Ge3Si6C (R3m)

The starting structure is that of Si (Fd-3m), with 3/10 of the Si replaced by Ge and 1/10 of the Si replaced by C in one ordered arrangement.

We optimised the atoms and lattice with plane-wave PBEsol, keeping the symmetry. We then ran the hybrid HSE06 on the result. For comparison we relaxed it with the machine-learned potential SevenNet-l3i5.

Computing times, on virtual CPUs of a shared Intel Xeon server
Method | k-points | One run
PBEsol | 10×10×10 | 95 s on 2 CPUs
r2SCAN | 10×10×10 | 2.2 min on 2 CPUs
HSE06 | 10×10×10 | 3.4 min on 16 CPUs
SevenNet-l3i5 | n/a | under 1 s on 1 CPU
One run is the wall time to compute the 10-atom cell from scratch, at fixed geometry with those k-points, plus any analysis of its bands, orbitals and charges, which differs between methods.

The formation energy's elemental references include diamond-cubic C. HSE06 tends to make a metal's bands too wide and its moments too large, so a GGA is often nearer to measurement. The density of states is a broadened average over interpolated bands, and can be 20% or more from the value at the Fermi level itself.

The crystal is trigonal (R3m). Its primitive cell in extended XYZ format, in Å:
10
Lattice="3.7488 0 0 -1.8744 -3.2465 0 0 2.1643 -15.4178" pbc="T T T"
C 0 0 -4.552
Si 0 0 -2.644
Si 1.874 -1.082 -1.792
Si 0 -2.164 -5.077
Si 0 -2.164 -7.415
Si 0 0 -11.601
Si 1.874 1.082 -14.872
Ge 1.874 -1.082 -8.284
Ge 1.874 -1.082 -10.723
Ge 0 0 -13.983

At 0 K, PBEsol finds no imaginary vibration at the zone centre. In PBEsol it is unstable against its elements.

Property | Method and value
Formation energy (eV/atom) | PBEsol gives 0.224, SevenNet-l3i5 gives 0.209
Volume per atom (Å³) | PBEsol gives 18.76, SevenNet-l3i5 gives 19.20
Bulk modulus (GPa) | SevenNet-l3i5 gives 83
Density of states at E_F (states/eV per atom) | PBEsol gives 0.10, HSE06 gives 0.03
Highest phonon at Γ (cm⁻¹) | PBEsol gives 720, SevenNet-l3i5 gives 685

It has no band gap in PBEsol. It has none in HSE06 either.